Relaxed structures: NbO

Films of NbO with (110) faces were cut to different thicknesses. Each has the bulk's composition, and bare surfaces. The in-plane lattice was held at the bulk's, and all atoms relaxed.

The (110) surface of NbO (Pm-3m), 7.9 Å film, relaxed in PBEsol:
16
Lattice="4.1911 0 0 0 5.9271 0 0 0 18.9272" pbc="T T F"
O 0 1.466 6.462
O 0 4.461 6.462
Nb 2.096 1.502 6.601
Nb 2.096 4.425 6.601
Nb 0 0 7.899
O 2.096 2.964 8.007
O 0 1.482 9.464
Nb 2.096 1.482 9.464
O 0 4.445 9.464
Nb 2.096 4.445 9.464
O 2.096 0 10.92
Nb 0 2.964 11.028
Nb 2.096 1.461 12.326
Nb 2.096 4.466 12.326
O 0 1.498 12.465
O 0 4.43 12.465

The (110) surface of NbO (Pm-3m), 10.9 Å film, relaxed in PBEsol:
22
Lattice="4.1911 0 0 0 5.9271 0 0 0 21.8907" pbc="T T F"
O 0 1.47 6.474
O 0 4.457 6.474
Nb 2.096 1.51 6.605
Nb 2.096 4.417 6.605
Nb 0 0 7.897
O 2.096 2.964 8.008
Nb 2.096 1.457 9.44
Nb 2.096 4.47 9.44
O 0 1.474 9.467
O 0 4.453 9.467
O 2.096 0 10.945
Nb 0 2.964 10.945
O 0 1.474 12.423
O 0 4.453 12.423
Nb 2.096 1.457 12.451
Nb 2.096 4.47 12.451
O 2.096 2.964 13.883
Nb 0 0 13.994
Nb 2.096 1.51 15.285
Nb 2.096 4.417 15.285
O 0 1.47 15.417
O 0 4.457 15.417

The (110) surface of NbO (Pm-3m), 13.8 Å film, relaxed in PBEsol:
28
Lattice="4.1911 0 0 0 5.9271 0 0 0 24.8543" pbc="T T F"
O 0 1.468 6.47
O 0 4.459 6.47
Nb 2.096 1.509 6.599
Nb 2.096 4.418 6.599
Nb 0 0 7.901
O 2.096 2.964 8.009
Nb 2.096 1.453 9.436
Nb 2.096 4.474 9.436
O 0 1.475 9.467
O 0 4.452 9.467
O 2.096 0 10.941
Nb 0 2.964 10.945
O 0 1.482 12.427
Nb 2.096 1.482 12.427
O 0 4.445 12.427
Nb 2.096 4.445 12.427
Nb 0 0 13.91
O 2.096 2.964 13.913
O 0 1.488 15.387
Nb 2.096 1.51 15.418
O 0 4.439 15.387
Nb 2.096 4.417 15.418
O 2.096 0 16.845
Nb 0 2.964 16.953
Nb 2.096 1.454 18.255
Nb 2.096 4.473 18.255
O 0 1.496 18.384
O 0 4.431 18.384

The (110) surface of NbO (Pm-3m), 16.8 Å film, relaxed in PBEsol:
34
Lattice="4.1911 0 0 0 5.9271 0 0 0 27.8179" pbc="T T F"
O 0 1.467 6.47
O 0 4.46 6.47
Nb 2.096 1.514 6.603
Nb 2.096 4.413 6.603
Nb 0 0 7.906
O 2.096 2.964 8.011
Nb 2.096 1.448 9.43
Nb 2.096 4.479 9.43
O 0 1.477 9.468
O 0 4.45 9.468
O 2.096 0 10.945
Nb 0 2.964 10.949
O 0 1.48 12.428
Nb 2.096 1.486 12.427
O 0 4.447 12.428
Nb 2.096 4.441 12.427
Nb 0 0 13.909
O 2.096 2.964 13.909
O 0 1.48 15.39
Nb 2.096 1.486 15.391
O 0 4.447 15.39
Nb 2.096 4.441 15.391
O 2.096 0 16.872
Nb 0 2.964 16.869
O 0 1.477 18.35
O 0 4.45 18.35
Nb 2.096 1.448 18.388
Nb 2.096 4.479 18.388
O 2.096 2.964 19.806
Nb 0 0 19.912
Nb 2.096 1.514 21.215
Nb 2.096 4.413 21.215
O 0 1.467 21.348
O 0 4.46 21.348
